Relaxed structures: La2Cu2O5

In La2Cu2O5, one O atom in 20 (5-fold site) was replaced by N, F or Cl. All runs used one cell of 36 atoms, in which the atoms and the lattice relaxed.

La2Cu2O5 (Cm), spin-polarized, relaxed in PBEsol:
{"group": "Cm", "cell": {"a": 7.573, "b": 16.105, "c": 5.296, "beta": 134.37}, "sites": [["Cu", "2a", 0.219, 0, 0.4442], ["Cu", "2a", 0.2809, 0.5, 0.5062], ["Cu", "4b", 0.25, 0.25, 0.5051], ["La", "4b", 0.2426, 0.3636, 0.9962], ["La", "4b", 0.2574, 0.1364, 0.0109], ["O", "2a", 0.1533, 0, 0.993], ["O", "2a", 0.3467, 0.5, 0.1863], ["O", "4b", 0.0032, 0.241, 0.0052], ["O", "4b", 0.2043, 0.3863, 0.4716], ["O", "4b", 0.2957, 0.1137, 0.5629], ["O", "4b", 0.4969, 0.259, 0.4989]]}

La2Cu2O5 (Cm), spin-polarized, relaxed in r2SCAN (doubtful):
{"group": "Cm", "cell": {"a": 7.545, "b": 16.531, "c": 5.319, "beta": 134.81}, "sites": [["Cu", "2a", 0.2187, 0, 0.4423], ["Cu", "2a", 0.282, 0.5, 0.5056], ["Cu", "4b", 0.2499, 0.25, 0.5063], ["La", "4b", 0.2461, 0.3629, 0.0034], ["La", "4b", 0.2538, 0.1371, 0.0112], ["O", "2a", 0.1729, 0, 0.007], ["O", "2a", 0.3273, 0.5, 0.1613], ["O", "4b", 0.002, 0.2445, 0.0063], ["O", "4b", 0.2227, 0.3888, 0.4871], ["O", "4b", 0.2771, 0.1113, 0.5412], ["O", "4b", 0.4979, 0.2556, 0.5022]]}

N substituting for O (5-fold site) in La2Cu2O5 (Cm), 1 in 20, spin-polarized, relaxed in PBEsol:
36
Lattice="-0.0129 5.4617 5.3189 0.0174 -5.4759 5.3334 7.9393 2.7151 -2.6633" pbc="T T T"
O 5.768 2.425 -0.101
La 1.81 0.047 -0.021
La 6.152 0.028 -0.001
Cu 7.929 2.718 -0.024
O 7.772 4.073 1.327
O 3.999 -2.153 2.14
O 3.98 3.236 2.186
O 5.654 5.739 2.518
O 2.169 0.263 2.575
O 5.817 0.26 2.594
Cu 7.914 5.448 2.638
La 1.789 2.673 2.656
La 6.163 2.665 2.664
Cu 3.991 -0.188 2.786
Cu 3.838 5.2 2.786
O 7.801 -1.375 4.003
O 0.143 -1.342 3.985
O 0.127 4.089 4.006
O 7.778 4.129 3.971
O 3.982 -0.605 4.831
O 3.973 4.869 4.809
O 2.156 -3.012 5.23
O 2.202 2.448 5.212
O 5.861 2.442 5.224
Cu 0.014 -2.738 5.31
La 6.142 0.029 5.323
La 1.823 0.055 5.295
Cu 4.021 2.888 5.441
Cu 3.977 -2.577 5.473
O 0.195 -1.389 6.645
O 0.11 4.07 6.64
O 7.767 4.057 6.659
Cu 0.111 0 7.969
N 2.102 0.263 7.955
La 6.136 2.645 7.98
La 1.808 2.703 7.972

F substituting for O (5-fold site) in La2Cu2O5 (Cm), 1 in 20, spin-polarized, relaxed in PBEsol:
36
Lattice="0.0113 5.5166 5.3104 -0.0031 -5.5334 5.3276 7.9734 2.7771 -2.6573" pbc="T T T"
O 5.785 2.473 -0.104
La 6.132 0.081 -0.022
Cu 7.902 2.793 -0.01
La 1.808 0.059 0.057
O 0.149 -1.369 1.329
O 7.764 4.149 1.348
O 3.938 -2.129 2.132
O 3.947 3.161 2.244
O 5.814 0.227 2.55
O 5.844 6.027 2.52
La 1.768 -2.718 2.647
O 2.13 0.231 2.62
Cu 7.951 5.568 2.635
La 6.126 -2.705 2.658
La 6.203 2.604 2.688
La 1.735 2.669 2.658
Cu 3.978 -0.175 2.796
Cu 4.351 4.92 2.846
O 0.297 4.231 3.948
O 0.116 -1.364 3.987
O 7.814 -1.316 4.021
O 7.797 4.169 4.024
O 3.963 4.975 4.784
O 3.967 -0.606 4.872
O 2.155 -3.087 5.197
La 1.803 0.082 5.241
O 5.732 2.396 5.182
O 2.106 2.469 5.228
Cu 0.026 -2.759 5.311
Cu 7.949 2.784 5.307
La 6.093 0.06 5.372
Cu 3.937 2.889 5.43
Cu 3.961 -2.617 5.482
O 0.241 -1.333 6.647
O 7.869 4.11 6.628
F 2.462 0.483 7.658

F substituting for O (5-fold site) in La2Cu2O5 (Cm), 1 in 20, spin-polarized, relaxed in r2SCAN (doubtful):
36
Lattice="0.0039 5.4632 5.3371 0.0187 -5.4691 5.3432 8.2004 2.7235 -2.6545" pbc="T T T"
O 5.894 2.45 -0.069
La 6.308 0.042 -0.02
La 1.843 0.062 0.009
Cu 8.137 2.746 -0.009
O 0.16 -1.315 1.285
O 8.012 4.067 1.375
O 4.062 -2.155 2.149
O 4.075 3.055 2.348
O 5.912 5.953 2.507
O 5.942 0.148 2.574
O 2.269 0.187 2.634
La 1.793 2.641 2.634
La 6.312 -2.675 2.69
La 6.41 2.576 2.674
Cu 8.184 5.49 2.65
Cu 4.106 -0.167 2.772
Cu 4.422 4.848 2.911
O 0.316 4.116 3.935
O 0.102 -1.373 3.954
O 8.004 4.163 4.048
O 8.083 -1.301 4.062
O 4.064 5.009 4.841
O 4.117 -0.578 4.921
La 1.876 0.032 5.238
O 2.276 -2.933 5.275
Cu 0.038 -2.725 5.318
O 2.268 2.44 5.312
O 5.918 2.456 5.261
Cu 8.18 2.738 5.333
La 6.309 0.052 5.404
Cu 4.101 -2.585 5.475
Cu 4.091 2.796 5.513
O 0.188 -1.299 6.617
O 8.167 4.042 6.704
F 2.455 0.383 7.737
La 1.808 2.791 7.939

Cl substituting for O (5-fold site) in La2Cu2O5 (Cm), 1 in 20, spin-polarized, relaxed in PBEsol:
36
Lattice="-0.017 5.5755 5.3797 0.1974 -5.5534 5.3571 7.8655 2.6165 -2.5403" pbc="T T T"
O 5.644 2.332 -0.162
La 1.695 0.133 0.032
La 6.22 -0.017 0.135
Cu 7.797 2.666 0.102
O 0.192 -1.34 1.324
O 7.703 3.993 1.458
O 4.074 -2.232 2.175
O 4.033 3.096 2.244
La 1.872 -2.548 2.648
O 2.232 0.241 2.624
La 1.726 2.743 2.646
Cu 8.003 -0.133 2.794
O 5.922 0.096 2.79
Cu 7.884 5.429 2.79
O 5.85 5.668 2.814
Cu 4.064 -0.209 2.881
La 6.193 2.47 2.942
Cu 4.235 4.559 3.457
O 0.151 -1.313 3.988
O 7.926 -1.493 4.167
O 7.818 4.037 4.22
O 3.975 -0.715 4.875
O 2.213 -3.036 5.181
La 1.838 0.164 5.164
O 2.091 2.558 5.188
O 5.636 2.065 5.335
O 3.936 5.122 5.258
Cu 4.055 -2.665 5.499
La 6.134 -0.193 5.527
Cu 7.967 2.655 5.484
Cu 4.038 3.114 5.55
O 0.395 -1.283 6.688
O 7.801 3.964 6.824
Cl 2.882 0.396 7.845
La 6.151 2.552 8.138
O 0.383 -1.283 9.325
